Relaxed structures: MnFe2Al3

Films of MnFe2Al3 with (101) faces were cut to different thicknesses. Each has the bulk's composition, and bare surfaces. Indices refer to the conventional cell of the ordered crystal (P4/mmm). On the cubic axes of the simpler crystal in which Mn and Fe aren't told apart, (101) is of the type {310}. The in-plane lattice was held at the bulk's, and all atoms relaxed.

The (101) surface of MnFe2Al3 (P4/mmm), 5.4 Å film, spin-polarized, relaxed in PBEsol:
12
Lattice="9.218 0 0 0 2.8474 0 0 0 17.5365" pbc="T T F"
Al 0.97 1.424 6.516
Fe 5.775 0 6.709
Mn 8.152 0 7.081
Al 3.803 1.424 7.466
Fe 1.925 0 8.204
Al 6.541 1.424 8.561
Al 0.04 1.424 8.975
Fe 4.656 0 9.333
Al 2.778 1.424 10.07
Mn 7.647 0 10.456
Fe 0.806 0 10.827
Al 5.611 1.424 11.02

The (101) surface of MnFe2Al3 (P4/mmm), 5.4 Å film, spin-polarized, relaxed in r2SCAN (doubtful):
12
Lattice="9.066 0 0 0 2.9172 0 0 0 17.5365" pbc="T T F"
Al 1.01 1.459 6.462
Fe 5.494 0 6.729
Mn 8.044 0 6.91
Al 3.553 1.459 7.333
Fe 1.83 0 8.432
Al 6.496 1.459 8.516
Al 9.043 1.459 9.02
Fe 4.642 0 9.105
Al 2.919 1.459 10.203
Mn 7.495 0 10.626
Fe 0.978 0 10.807
Al 5.462 1.459 11.075

The (101) surface of MnFe2Al3 (P4/mmm), 8.1 Å film, spin-polarized, relaxed in PBEsol:
18
Lattice="9.218 0 0 0 2.8474 0 0 0 20.2446" pbc="T T F"
Fe 5.77 0 6.527
Al 0.956 1.424 6.63
Al 3.785 1.424 7.348
Mn 8.243 0 7.37
Fe 1.987 0 8.255
Al 6.4 1.424 8.393
Fe 4.631 0 9.194
Al 0.211 1.424 9.24
Mn 7.46 0 10.122
Al 2.851 1.424 10.122
Al 5.491 1.424 11.005
Fe 1.071 0 11.05
Al 8.52 1.424 11.852
Fe 3.714 0 11.989
Mn 6.677 0 12.875
Al 1.917 1.424 12.897
Al 4.745 1.424 13.614
Fe 9.15 0 13.717

The (101) surface of MnFe2Al3 (P4/mmm), 8.1 Å film, spin-polarized, relaxed in r2SCAN (doubtful):
18
Lattice="9.066 0 0 0 2.9172 0 0 0 20.2446" pbc="T T F"
Fe 5.786 0 6.266
Al 1.315 1.459 6.382
Mn 8.343 0 6.859
Al 3.968 1.459 7.284
Al 6.529 1.459 8.146
Fe 2.104 0 8.196
Al 0.18 1.459 8.982
Fe 4.8 0 9.273
Mn 7.337 0 10.122
Al 2.804 1.459 10.122
Fe 0.807 0 10.972
Al 5.428 1.459 11.263
Fe 3.504 0 12.049
Al 8.145 1.459 12.099
Al 1.64 1.459 12.961
Mn 6.331 0 13.386
Al 4.293 1.459 13.863
Fe 8.888 0 13.979

The (101) surface of MnFe2Al3 (P4/mmm), 10.8 Å film, spin-polarized, relaxed in PBEsol:
24
Lattice="9.218 0 0 0 2.8474 0 0 0 22.9527" pbc="T T F"
Al 0.877 1.424 6.592
Fe 5.623 0 6.836
Al 3.581 1.424 7.257
Mn 8.249 0 7.366
Fe 1.876 0 8.226
Al 6.588 1.424 8.521
Fe 4.649 0 8.983
Al 0.163 1.424 9.282
Al 2.828 1.424 10.036
Mn 7.487 0 10.305
Al 5.407 1.424 10.897
Fe 1.096 0 11.07
Fe 3.727 0 11.882
Al 8.633 1.424 12.056
Mn 6.554 0 12.647
Al 1.995 1.424 12.916
Al 4.66 1.424 13.67
Fe 0.174 0 13.97
Al 7.453 1.424 14.432
Fe 2.947 0 14.727
Mn 5.791 0 15.587
Al 1.242 1.424 15.695
Fe 8.417 0 16.117
Al 3.946 1.424 16.361

The (101) surface of MnFe2Al3 (P4/mmm), 10.8 Å film, spin-polarized, relaxed in r2SCAN (doubtful):
24
Lattice="9.066 0 0 0 2.9172 0 0 0 22.9527" pbc="T T F"
Al 1.139 1.459 6.25
Fe 5.708 0 6.546
Mn 8.266 0 6.907
Al 3.746 1.459 7.076
Fe 2.001 0 7.999
Al 6.655 1.459 8.332
Fe 4.759 0 8.841
Al 0.278 1.459 8.977
Al 2.907 1.459 9.81
Mn 7.547 0 10.244
Al 5.417 1.459 10.754
Fe 1.127 0 11.036
Fe 3.616 0 11.917
Al 8.392 1.459 12.199
Mn 6.262 0 12.709
Al 1.837 1.459 13.142
Al 4.465 1.459 13.976
Fe 9.05 0 14.112
Al 7.154 1.459 14.621
Fe 2.742 0 14.954
Al 0.998 1.459 15.877
Mn 5.544 0 16.045
Fe 8.101 0 16.406
Al 3.604 1.459 16.703
